HfTa2MoC4 (R3m)

HfTa2MoC4 was modelled from HfTa2VC4 (R3m) by replacing V by Mo.

The geometry is from PBEsol (VASP, 520 eV cutoff) under symmetry constraints. Values from the machine-learned potential PET-MAD-S 1.6 and LAK (VASP) follow a separate relaxation.

Computing times, on virtual CPUs of a shared server
Method | k-points | One run
PBEsol (VASP) | 14×14×14 | 2.4 min on 8 CPUs
LAK (VASP) | 14×14×14 | 2.5 min on 16 CPUs
PET-MAD-S 1.6 | n/a | under 1 s on 1 CPU
One run is the wall time to compute the 8-atom cell from scratch, at fixed geometry with those k-points, plus any analysis of its bands, orbitals and charges, which differs between methods.

A machine-learned potential finds that this structure, once disturbed, distorts and gains at least 6 meV per atom. The density of states is a broadened average over interpolated bands, and can be 20% or more from the value at the Fermi level itself. The formation energy's elemental references include diamond-cubic C.

The crystal is trigonal (R3m). Its primitive cell in POSCAR format:
HfTa2MoC4
1.0
1.574 2.7262 0
-1.574 2.7262 0
0 -1.8175 10.2748
C Mo Hf Ta
4 1 1 2
Direct
0.3765 0.3765 0.1294
0.1264 0.1264 0.3791
0.6218 0.6218 0.8655
0.8751 0.8751 0.6254
0.2491 0.2491 0.7473
0.9988 0.9988 0.9964
0.5009 0.5009 0.5027
0.7514 0.7514 0.2543

Formation energy (eV/atom): PBEsol gives −0.599, PET-MAD-S 1.6 gives −0.647
Volume per atom (Å³): PBEsol gives 11.02, PET-MAD-S 1.6 gives 11.18, LAK gives 11.43
Bulk modulus (GPa): PET-MAD-S 1.6 gives 256
Density of states at E_F (states/eV per atom): PBEsol gives 0.31, LAK gives 0.31

It has no band gap in PBEsol, and the states at the Fermi level are mainly Mo d and Ta d.

At 0 K, PET-MAD-S 1.6 finds it unstable, with imaginary vibration in a supercell of 32 atoms (down to 194i cm⁻¹).